Monoclinic Ni2B from first principles

The starting structure is a calculated one from the Alexandria database (agm002118218).

How was it computed?
r2SCAN: meta-GGA DFT (our DFT code), gave the structure
PBEsol: plane-wave DFT (our DFT code), relaxed for itself

Computing times, on virtual CPUs of a shared AMD EPYC server
Method | k-points | One run
r2SCAN (our DFT code) | 14×14×8 | 1.7 min on 1 CPU
PBEsol (our DFT code) | 14×14×8 | 52 s on 1 CPU
r2SCAN-L (VASP) | 14×14×8 | not given
revTPSS (VASP) | 14×14×8 | not given
HSE06 (our DFT code) | 11×11×7 | 48 s on 6 CPUs
HSEsol (our DFT code) | 11×11×7 | 46 s on 6 CPUs
One run is the wall time to compute the 6-atom cell from scratch, at fixed geometry with those k-points, plus any analysis of its bands, orbitals and charges, which differs between methods.

The properties listed below are for a state with no moment on Ni. The plasma energy is the unscreened one, from the bands' slopes on the Fermi surface, which was sampled on a fine grid of its own, and not on the k-mesh. It is not the plasmon's energy, which is shifted by transitions between bands. Among metals that have been measured, Drude fits to optical data mostly come within 10% of such values for simple and noble metals. They are up to about 40% lower for transition metals and their compounds, and lower still for strongly correlated ones. The mean over directions is a root mean square. The resistivity is only the part that phonons cause in a perfect, ordered crystal, by the Boltzmann equation with harmonic phonons and no thermal expansion. In tests, half of 74 compounds measured 1.1 to 2 times r2SCAN's value, or 1.2 to 2.1 times PBEsol's, in part from their defects. A quarter measured more, carbides often several times as much, and a few about a third less than was computed. The mean over directions is the inverse of the mean conductivity, and is near a polycrystal's value.

Where are the atoms?
The crystal is monoclinic (C2/m). Its primitive cell in JSON:
{"lattice_angstrom": [[3.8324, -1.4764, 0.0014], [3.8324, 1.4764, 0.0014], [-3.1049, 0.0, 4.6307]], "species": ["B", "B", "Ni", "Ni", "Ni", "Ni"], "fractional": [[0.3677, 0.3677, 0.3298], [0.6323, 0.6323, 0.6702], [0.0826, 0.0826, 0.363], [0.9174, 0.9174, 0.637], [0.3212, 0.3212, 0.9092], [0.6788, 0.6788, 0.0908]]}

What does the calculation predict?
Formation energy (eV/atom): r2SCAN gives −0.273, PBEsol gives −0.332
Volume per atom (Å³): r2SCAN gives 8.74, PBEsol gives 8.68
Resistivity from phonons at 300 K (mean over directions), in μΩ cm: r2SCAN gives 8.51, PBEsol gives 8.52
Drude plasma energy (mean over directions), in eV: r2SCAN gives 4.67, PBEsol gives 4.56

It has no band gap in r2SCAN, and the states at the Fermi level are mainly Ni d. It has none in HSE06 or HSEsol either.

What has been measured?
A sample of this composition has been made, with a cell that fits I4/mcm (Shahbazi et al., 2018).

What is known of its stability?
At 0 K, r2SCAN finds no imaginary vibration in a supercell of 300 atoms.